Relaxed structures: NbW2S3Te3

Biaxial strain was applied to NbW2S3Te3 in the (100) plane. Positive strain is tensile. Indices refer to the conventional cell of the ordered crystal (Cm). The atoms and the rest of the lattice relaxed, so that the only stress is the imposed one.

NbW2S3Te3 (Cm), relaxed in r2SCAN+D3(BJ):
{"group": "Cm", "cell": {"a": 13.601, "b": 3.415, "c": 10.457, "beta": 123.04}, "sites": [["Nb", "2a", 0.4949, 0.5, 0.9856], ["S", "2a", 0.0371, 0.5, 0.8567], ["S", "2a", 0.1828, 0.5, 0.578], ["S", "2a", 0.3921, 0.5, 0.5454], ["Te", "2a", 0.004, 0, 0.2594], ["Te", "2a", 0.2382, 0, 0.1966], ["Te", "2a", 0.3064, 0, 0.8986], ["W", "2a", 0.1862, 0.5, 0.3529], ["W", "2a", 0.333, 0, 0.6581]]}

NbW2S3Te3 (Cm), relaxed in rVV10:
{"group": "Cm", "cell": {"a": 13.725, "b": 3.47, "c": 10.588, "beta": 122.88}, "sites": [["Nb", "2a", 0.0056, 0, 0.0148], ["S", "2a", 0.1066, 0, 0.4545], ["S", "2a", 0.3176, 0, 0.4218], ["S", "2a", 0.4622, 0, 0.1429], ["Te", "2a", 0.1952, 0.5, 0.1016], ["Te", "2a", 0.261, 0.5, 0.8041], ["Te", "2a", 0.4968, 0.5, 0.7403], ["W", "2a", 0.1669, 0.5, 0.3421], ["W", "2a", 0.3132, 0, 0.6467]]}

NbW2S3Te3 (Cm), -1.2% biaxial strain in the (100) plane, relaxed in r2SCAN+D3(BJ):
{"group": "Cm", "cell": {"a": 13.608, "b": 3.375, "c": 10.328, "beta": 122.14}, "sites": [["Nb", "2a", 0.4954, 0.5, 0.9862], ["S", "2a", 0.0367, 0.5, 0.8524], ["S", "2a", 0.1841, 0.5, 0.5824], ["S", "2a", 0.3903, 0.5, 0.5402], ["Te", "2a", 0.0046, 0, 0.2635], ["Te", "2a", 0.2362, 0, 0.192], ["Te", "2a", 0.3086, 0, 0.9033], ["W", "2a", 0.1856, 0.5, 0.3531], ["W", "2a", 0.3334, 0, 0.6583]]}

NbW2S3Te3 (Cm), -1.2% biaxial strain in the (100) plane, relaxed in rVV10:
{"group": "Cm", "cell": {"a": 13.759, "b": 3.428, "c": 10.46, "beta": 122.0}, "sites": [["Nb", "2a", 0.495, 0.5, 0.9859], ["S", "2a", 0.0371, 0.5, 0.8526], ["S", "2a", 0.1839, 0.5, 0.5826], ["S", "2a", 0.3912, 0.5, 0.5401], ["Te", "2a", 0.004, 0, 0.2641], ["Te", "2a", 0.2366, 0, 0.1911], ["Te", "2a", 0.3074, 0, 0.9033], ["W", "2a", 0.1861, 0.5, 0.3535], ["W", "2a", 0.3335, 0, 0.658]]}

NbW2S3Te3 (Cm), +1.2% biaxial strain in the (100) plane, relaxed in r2SCAN+D3(BJ):
{"group": "Cm", "cell": {"a": 13.592, "b": 3.457, "c": 10.578, "beta": 123.96}, "sites": [["Nb", "2a", 0.4945, 0.5, 0.9849], ["S", "2a", 0.0379, 0.5, 0.8608], ["S", "2a", 0.1815, 0.5, 0.5739], ["S", "2a", 0.394, 0.5, 0.5505], ["Te", "2a", 0.0032, 0, 0.2552], ["Te", "2a", 0.2404, 0, 0.2014], ["Te", "2a", 0.3042, 0, 0.8939], ["W", "2a", 0.1867, 0.5, 0.3528], ["W", "2a", 0.3325, 0, 0.6579]]}

NbW2S3Te3 (Cm), +1.2% biaxial strain in the (100) plane, relaxed in rVV10:
{"group": "Cm", "cell": {"a": 13.698, "b": 3.511, "c": 10.712, "beta": 123.81}, "sites": [["Nb", "2a", 0.4939, 0.5, 0.9845], ["S", "2a", 0.0387, 0.5, 0.8615], ["S", "2a", 0.1808, 0.5, 0.5738], ["S", "2a", 0.3955, 0.5, 0.551], ["Te", "2a", 0.0023, 0, 0.2553], ["Te", "2a", 0.2414, 0, 0.2009], ["Te", "2a", 0.3022, 0, 0.8933], ["W", "2a", 0.1874, 0.5, 0.3533], ["W", "2a", 0.3327, 0, 0.6577]]}

NbW2S3Te3 (Cm), +2.4% biaxial strain in the (100) plane, relaxed in r2SCAN+D3(BJ):
{"group": "Cm", "cell": {"a": 13.584, "b": 3.498, "c": 10.703, "beta": 124.96}, "sites": [["Nb", "2a", 0.4941, 0.5, 0.9842], ["S", "2a", 0.0391, 0.5, 0.8652], ["S", "2a", 0.1799, 0.5, 0.5697], ["S", "2a", 0.396, 0.5, 0.5559], ["Te", "2a", 0.002, 0, 0.2505], ["Te", "2a", 0.2428, 0, 0.2069], ["Te", "2a", 0.3018, 0, 0.8886], ["W", "2a", 0.187, 0.5, 0.3527], ["W", "2a", 0.3321, 0, 0.6576]]}

NbW2S3Te3 (Cm), +2.4% biaxial strain in the (100) plane, relaxed in rVV10:
{"group": "Cm", "cell": {"a": 13.67, "b": 3.553, "c": 10.838, "beta": 124.83}, "sites": [["Nb", "2a", 0.4935, 0.5, 0.9838], ["S", "2a", 0.0401, 0.5, 0.8661], ["S", "2a", 0.1789, 0.5, 0.5694], ["S", "2a", 0.3979, 0.5, 0.5566], ["Te", "2a", 0.0009, 0, 0.2503], ["Te", "2a", 0.2441, 0, 0.2066], ["Te", "2a", 0.2994, 0, 0.8878], ["W", "2a", 0.1878, 0.5, 0.3533], ["W", "2a", 0.3322, 0, 0.6574]]}

NbW2S3Te3 (Cm), +2.4% biaxial strain in the (100) plane, other dimensions held, relaxed in r2SCAN+D3(BJ):
{"group": "Cm", "cell": {"a": 13.695, "b": 3.498, "c": 10.706, "beta": 123.65}, "sites": [["Nb", "2a", 0.4946, 0.5, 0.984], ["S", "2a", 0.0352, 0.5, 0.8595], ["S", "2a", 0.1828, 0.5, 0.574], ["S", "2a", 0.3922, 0.5, 0.5508], ["Te", "2a", 0.0053, 0, 0.2546], ["Te", "2a", 0.2389, 0, 0.2029], ["Te", "2a", 0.3064, 0, 0.8937], ["W", "2a", 0.1873, 0.5, 0.3542], ["W", "2a", 0.3321, 0, 0.6576]]}

NbW2S3Te3 (Cm), +2.4% biaxial strain in the (100) plane, other dimensions held, relaxed in rVV10:
{"group": "Cm", "cell": {"a": 13.823, "b": 3.553, "c": 10.842, "beta": 123.5}, "sites": [["Nb", "2a", 0.4942, 0.5, 0.9837], ["S", "2a", 0.0358, 0.5, 0.86], ["S", "2a", 0.1823, 0.5, 0.574], ["S", "2a", 0.3933, 0.5, 0.551], ["Te", "2a", 0.0046, 0, 0.2548], ["Te", "2a", 0.2397, 0, 0.2021], ["Te", "2a", 0.3048, 0, 0.8935], ["W", "2a", 0.1879, 0.5, 0.3547], ["W", "2a", 0.3322, 0, 0.6574]]}
